Relaxed structures: Sr3CaAl8

In Sr3CaAl8, one Sr atom in 9 (next to 12 Al and 4 Sr) was replaced by Na or La. All runs used one cell of 36 atoms, in which the atoms and the lattice relaxed.

Sr3CaAl8 (P3m1), relaxed in r2SCAN (our DFT code):
{"group": "P3m1", "cell": {"a": 5.821, "c": 9.425}, "sites": [["Al", "1b", "1/3", "2/3", 0.4382], ["Al", "1b", "1/3", "2/3", 0.9346], ["Al", "3d", 0.1646, 0.3291, 0.688], ["Al", "3d", 0.5031, 0.0061, 0.1809], ["Ca", "1c", "2/3", "1/3", 0.8675], ["Sr", "1a", 0, 0, 0.3675], ["Sr", "1a", 0, 0, 0.9999], ["Sr", "1c", "2/3", "1/3", 0.5021]]}

Sr3CaAl8 (P3m1), relaxed in PBEsol (our DFT code):
{"group": "P3m1", "cell": {"a": 5.777, "c": 9.353}, "sites": [["Al", "1b", "1/3", "2/3", 0.4375], ["Al", "1b", "1/3", "2/3", 0.9348], ["Al", "3d", 0.1639, 0.3279, 0.6876], ["Al", "3d", 0.5034, 0.0068, 0.1814], ["Ca", "1c", "2/3", "1/3", 0.8676], ["Sr", "1a", 0, 0, 0.3675], ["Sr", "1a", 0, 0, 0], ["Sr", "1c", "2/3", "1/3", 0.502]]}

Sr3CaAl8 (P3m1), relaxed in mBEEF (VASP):
{"group": "P3m1", "cell": {"a": 5.822, "c": 9.43}, "sites": [["Al", "1c", "2/3", "1/3", 0.0661], ["Al", "1c", "2/3", "1/3", 0.5594], ["Al", "3d", 0.0077, 0.5039, 0.8191], ["Al", "3d", 0.3253, 0.1627, 0.3126], ["Ca", "1b", "1/3", "2/3", 0.1319], ["Sr", "1a", 0, 0, 0.0002], ["Sr", "1a", 0, 0, 0.6333], ["Sr", "1b", "1/3", "2/3", 0.4978]]}

Na substituting for Sr (next to 12 Al and 4 Sr) in Sr3CaAl8 (P3m1), 1 in 9, relaxed in r2SCAN (our DFT code):
{"group": "P31m", "cell": {"a": 10.05, "c": 9.396}, "sites": [["Al", "3c", 0, 0.4969, 0.8192], ["Al", "3c", 0, 0.6666, 0.0642], ["Al", "3c", 0, 0.6669, 0.5615], ["Al", "3c", 0, 0.8359, 0.311], ["Al", "6d", 0.1635, 0.3324, 0.8181], ["Al", "6d", 0.1678, 0.666, 0.3137], ["Ca", "3c", 0, 0.3328, 0.1335], ["Na", "1a", 0, 0, 0.6288], ["Sr", "1a", 0, 0, 0.9939], ["Sr", "2b", "1/3", "2/3", 0.0008], ["Sr", "2b", "1/3", "2/3", 0.6326], ["Sr", "3c", 0, 0.3271, 0.5008]]}

Na substituting for Sr (next to 12 Al and 4 Sr) in Sr3CaAl8 (P3m1), 1 in 9, relaxed in PBEsol (our DFT code):
{"group": "P31m", "cell": {"a": 9.977, "c": 9.329}, "sites": [["Al", "3c", 0, 0.4965, 0.1813], ["Al", "3c", 0, 0.6663, 0.4379], ["Al", "3c", 0, 0.6667, 0.9361], ["Al", "3c", 0, 0.8361, 0.689], ["Al", "6d", 0.1634, 0.3328, 0.182], ["Al", "6d", 0.1685, 0.6659, 0.686], ["Ca", "3c", 0, 0.3328, 0.8665], ["Na", "1a", 0, 0, 0.3715], ["Sr", "1a", 0, 0, 0.0062], ["Sr", "2b", "1/3", "2/3", 0.3672], ["Sr", "2b", "1/3", "2/3", 0.9994], ["Sr", "3c", 0, 0.3269, 0.4992]]}

La substituting for Sr (next to 12 Al and 4 Sr) in Sr3CaAl8 (P3m1), 1 in 9, relaxed in r2SCAN (our DFT code):
{"group": "P31m", "cell": {"a": 10.071, "c": 9.398}, "sites": [["Al", "3c", 0, 0.1625, 0.3174], ["Al", "3c", 0, 0.3302, 0.5633], ["Al", "3c", 0, 0.3338, 0.0653], ["Al", "3c", 0, 0.5026, 0.8181], ["Al", "6d", 0.1627, 0.8311, 0.8176], ["Al", "6d", 0.1688, 0.5013, 0.3107], ["Ca", "3c", 0, 0.6666, 0.1317], ["La", "1a", 0, 0, 0.639], ["Sr", "1a", 0, 0, 0.0026], ["Sr", "2b", "1/3", "2/3", 0.6316], ["Sr", "2b", "1/3", "2/3", 0.9979], ["Sr", "3c", 0, 0.6645, 0.4976]]}

La substituting for Sr (next to 12 Al and 4 Sr) in Sr3CaAl8 (P3m1), 1 in 9, relaxed in PBEsol (our DFT code):
{"group": "P31m", "cell": {"a": 9.994, "c": 9.326}, "sites": [["Al", "3c", 0, 0.497, 0.1822], ["Al", "3c", 0, 0.6663, 0.9348], ["Al", "3c", 0, 0.6699, 0.4362], ["Al", "3c", 0, 0.8376, 0.6823], ["Al", "6d", 0.162, 0.3313, 0.1829], ["Al", "6d", 0.1695, 0.6674, 0.6889], ["Ca", "3c", 0, 0.3335, 0.8684], ["La", "1a", 0, 0, 0.3617], ["Sr", "1a", 0, 0, 0.9975], ["Sr", "2b", "1/3", "2/3", 0.0022], ["Sr", "2b", "1/3", "2/3", 0.3684], ["Sr", "3c", 0, 0.3355, 0.5024]]}

La substituting for Sr (next to 12 Al and 4 Sr) in Sr3CaAl8 (P3m1), 1 in 9, relaxed in mBEEF (VASP):
{"group": "P31m", "cell": {"a": 10.065, "c": 9.403}, "sites": [["Al", "3c", 0, 0.4964, 0.1821], ["Al", "3c", 0, 0.665, 0.9346], ["Al", "3c", 0, 0.6706, 0.438], ["Al", "3c", 0, 0.8393, 0.6795], ["Al", "6d", 0.1615, 0.3303, 0.1829], ["Al", "6d", 0.1708, 0.668, 0.6894], ["Ca", "3c", 0, 0.3331, 0.8697], ["La", "1a", 0, 0, 0.3593], ["Sr", "1a", 0, 0, 0.9957], ["Sr", "2b", "1/3", "2/3", 0.0025], ["Sr", "2b", "1/3", "2/3", 0.368], ["Sr", "3c", 0, 0.3359, 0.5026]]}
